Relaxed structures: BiVO4

In BiVO4, every V atom was replaced by Nb or Ta. Each began in the structure of BiVO4, and the atoms and the lattice relaxed within its symmetry.

BiNbO4 (P2/m), held on the lattice of BiVO4, relaxed in PBEsol (GPAW):
{"group": "P2/m", "cell": {"a": 4.944, "b": 3.108, "c": 4.955, "beta": 90.52}, "sites": [["Bi", "1a", 0, 0, 0], ["Nb", "1h", 0.5, 0.5, 0.5], ["O", "2m", 0.2836, 0, 0.6368], ["O", "2n", 0.2804, 0.5, 0.1812]]}
